Magnetic moments of Na2VWO6 (Pnn2)

The starting structure is that of Li2TiTeO6 (Pnn2), with Ti replaced by V, Te replaced by W, and Li replaced by Na.

VASP relaxed the atoms and the lattice in PBE+U, with PBE PAW potentials (O, Na_pv, V_pv, W_sv), a 520 eV cutoff, Gaussian smearing of 0.05 eV, U = 3.25 eV on V d, U = 6.2 eV on W d and 4×5×3 k-points along the computed cell's own vectors. r2SCAN was run once at that geometry, with no U, from the same starting spins. The spins are collinear and spin–orbit coupling is left out, so no moment has an orbital part. An atom's moment is the part within a sphere round it, so the atoms' moments needn't add up to the cell's. In a test, such moments on V to Ni lay typically 0.2 to 0.4 μB from measured ordered moments. In a test, a search of spin orders like the one below ended with antiparallel spins for three in four known antiferromagnets, and with parallel ones for seven in eight ferromagnets.

Computing times, on virtual CPUs of a shared server
Method | k-points | Work | Runs | Total CPU time
PBE+U (VASP) | 4×5×3 | 1 cell of 20 atoms, relaxed | 4 | 56 min
r2SCAN (VASP) | 4×5×3 | 1 cell of 20 atoms, fixed geometry | 1 | 35 min
A total includes any relaxation, mostly from another method's geometry, and further runs for band edges, spin states, other properties or references, whose cells and meshes can differ.

The PBE+U formation energy is against the pure elements, each relaxed by the same method but with no U on V or W. It includes the fitted corrections of Wang et al. (2021) that the Materials Project uses: −0.687 eV for each O, −1.700 eV for each V and −4.438 eV for each W. In a test on known compounds, such values lay typically 0.05 eV per atom from measured enthalpies, and over 0.18 in one case of ten. It doesn't show whether the crystal is stable against other compounds.

Net spin moment of the 20-atom cell: PBE+U gives 2.00 μB, r2SCAN gives 2.00 μB
Formation energy: PBE+U gives −2.298 eV/atom
Volume: PBE+U gives 12.35 Å³ per atom

In PBE+U the state given has parallel spins, and a gap at the computed k-points. Its spins started with sizes of 3 μB on V and 0.6 μB on W. The crystal was first relaxed from a start with parallel spins, and one other pattern of signs was then tried at that geometry. The first state is the one given. The other had antiparallel spins that cancel, and lay within 1 meV per atom of V of it, above or below. So small a difference leaves the true order open. The relaxation kept the symmetry of the atoms and their starting spins. Any distortions of under 0.02 Å were then averaged out.

The crystal is orthorhombic (Pnn2). Its 20-atom cell in fractional coordinates:
a, b, c = 5.538, 5.229, 8.529 Å; α, β, γ = 90°, 90°, 90°
O 0.2616 0.1141 0.7376
O 0.3312 0.188 0.415
O 0.1815 0.1843 0.0666
O 0.6815 0.3157 0.5666
O 0.8312 0.312 0.915
O 0.7616 0.3859 0.2376
O 0.2384 0.6141 0.2376
O 0.1688 0.688 0.915
O 0.3185 0.6843 0.5666
O 0.8185 0.8157 0.0666
O 0.6688 0.812 0.415
O 0.7384 0.8859 0.7376
Na 0 0 0.3248
Na 0.5 0 0.1711
Na 0 0.5 0.6711
Na 0.5 0.5 0.8248
V 0 0 0.9009
V 0.5 0.5 0.4009
W 0.5 0 0.5941
W 0 0.5 0.0941

Spin moments in μB, in the same order of atoms:
PBE+U: −0.01 −0.04 0.00 0.00 −0.04 −0.01 −0.01 −0.04 0.00 0.00 −0.04 −0.01 0.00 0.00 0.00 0.00 1.02 1.02 0.04 0.04
r2SCAN: 0.00 −0.05 0.00 0.00 −0.05 0.00 0.00 −0.05 0.00 0.00 −0.05 0.00 0.00 0.00 0.00 0.00 0.98 0.98 0.06 0.06